Orthorhombic In2GaTl2Sb5 from first principles

In2GaTl2Sb5 was derived from In2GaAl2Sb5 (Imm2; itself made from AlSb by substitution) by replacing Al by Tl.

How was it computed?
PBE: plane-wave DFT (VASP), gave the structure
MACE-MPA-0: machine-learned potential, relaxed for itself

Computing times, on virtual CPUs of a shared server
Method | k-points | One run
PBE (VASP) | 7×7×7 | 2.5 min on 8 CPUs
LAK (VASP) | 7×7×7 | 6.3 min on 8 CPUs
MACE-MPA-0 | n/a | under 1 s on 1 CPU
One run is the wall time to compute the 10-atom cell from scratch, at fixed geometry with those k-points, plus any analysis of its bands, orbitals and charges, which differs between methods.

The density of states is a broadened average over interpolated bands, and can be 20% or more from the value at the Fermi level itself. The orbitals' densities at the program's own Fermi level add up to more than the PBE density of states. Two such values in three are over 10% too low, and some by half.

Where are the atoms?
data_In2GaTl2Sb5
_symmetry_space_group_name_H-M 'Imm2'
_symmetry_Int_Tables_number 44
_cell_length_a 4.671
_cell_length_b 23.345
_cell_length_c 6.621
_cell_angle_alpha 90
_cell_angle_beta 90
_cell_angle_gamma 90
loop_
_atom_site_label
_atom_site_fract_x
_atom_site_fract_y
_atom_site_fract_z
Tl1 0 0.4026 0.9986
Ga1 0 0 0.9974
In1 0 0.1977 0.0022
Sb1 0 0.2983 0.7524
Sb2 0 0.0948 0.7632
Sb3 0.5 0 0.2197

What does the calculation predict?
Property | PBE | MACE-MPA-0
Formation energy (eV/atom) | −0.018 | −0.024
Volume per atom (Å³) | 36.10 | 35.50
Bulk modulus (GPa) | n/a | 41
Density of states at E_F (states/eV per atom) | 0.06 | n/a

It has no band gap in PBE.

What is known of its stability?
At 0 K, MACE-MPA-0 finds no imaginary vibration in a supercell of 40 atoms.